Relaxed structures: ZrTiCSe

One point defect at a time was put into ZrTiCSe: Ti-on-Zr antisite; Zr interstitial. The perfect cell has 28 atoms. Its lattice was held, and the atoms relaxed.

A neutral Ti-on-Zr antisite in ZrTiCSe (R3m), 28-atom cell, relaxed in PBEsol (VASP):
{"group": "R3", "cell": {"a": 8.876, "c": 18.153}, "sites": [["C", "3a", 0, 0, 0.3167], ["C", "9b", 0.0462, 0.2323, 0.9838], ["C", "9b", 0.1428, 0.7145, 0.3163], ["Se", "3a", 0, 0, 0.8267], ["Se", "9b", 0.0487, 0.2383, 0.4938], ["Se", "9b", 0.1489, 0.7121, 0.825], ["Ti", "3a", 0, 0, 0.0432], ["Ti", "3a", 0, 0, 0.5937], ["Ti", "9b", 0.0458, 0.2381, 0.2601], ["Ti", "9b", 0.1432, 0.7132, 0.5932], ["Zr", "9b", 0.0492, 0.2403, 0.7172], ["Zr", "9b", 0.142, 0.7152, 0.0505]]}

A neutral Zr interstitial in ZrTiCSe (R3m), 28-atom cell, relaxed in PBEsol (VASP):
29
Lattice="-5.0322 -0.9685 -6.0511 -1.6774 -4.8423 6.0511 -3.3548 3.8738 6.0511" pbc="T T T"
Se -4.988 -0.978 -1.449
Ti -6.504 -5.052 0.34
Ti -3.32 0.032 0.339
Ti -4.88 -2.798 0.383
Ti -6.551 -0.214 0.42
C -4.84 -4.73 1.416
C -3.26 -1.904 1.383
C -4.992 0.946 1.353
C -1.627 1.062 1.384
C -6.607 -1.958 1.479
C -8.378 0.577 1.47
Zr -1.531 -0.94 2.448
Zr -6.797 1.89 2.367
Zr -6.556 -3.844 2.648
Zr -3.328 1.887 2.584
Zr -3.261 -3.835 2.651
Zr -8.344 -1.109 2.727
Zr -4.921 -0.957 2.653
Se -5.422 2.887 4.224
Se -1.619 -2.645 4.488
Se -8.064 -3.037 4.56
Se -4.914 -2.851 4.635
Se -6.664 0.02 4.584
Se -3.301 0.091 4.665
Zr -3.53 2.601 5.685
Ti -6.656 -1.911 6.419
Ti -3.307 -1.899 6.453
Ti -5.108 0.689 6.499
C -4.989 -1.073 7.515
